Relaxed structures: HfZr3Se8

In HfZr3Se8 at 1 GPa, every Zr atom was replaced by Ti or Nb. Each began in the structure of HfZr3Se8, and the atoms and the lattice relaxed at 1 GPa within its symmetry.

HfTi3Se8 (P-4m2), at 1 GPa, relaxed in LDA:
{"group": "P-4m2", "cell": {"a": 4.391, "c": 12.714}, "sites": [["Hf", "1d", 0, 0, 0.5], ["Se", "2g", 0, 0.5, 0.1466], ["Se", "2g", 0, 0.5, 0.3914], ["Se", "2g", 0, 0.5, 0.6551], ["Se", "2g", 0, 0.5, 0.9014], ["Ti", "1a", 0, 0, 0], ["Ti", "2f", 0.5, 0.5, 0.246]]}

HfNb3Se8 (P-4m2), at 1 GPa, relaxed in LDA:
{"group": "P-4m2", "cell": {"a": 4.42, "c": 12.758}, "sites": [["Hf", "1d", 0, 0, 0.5], ["Nb", "1a", 0, 0, 0], ["Nb", "2f", 0.5, 0.5, 0.2486], ["Se", "2g", 0, 0.5, 0.1432], ["Se", "2g", 0, 0.5, 0.3898], ["Se", "2g", 0, 0.5, 0.6502], ["Se", "2g", 0, 0.5, 0.8965]]}
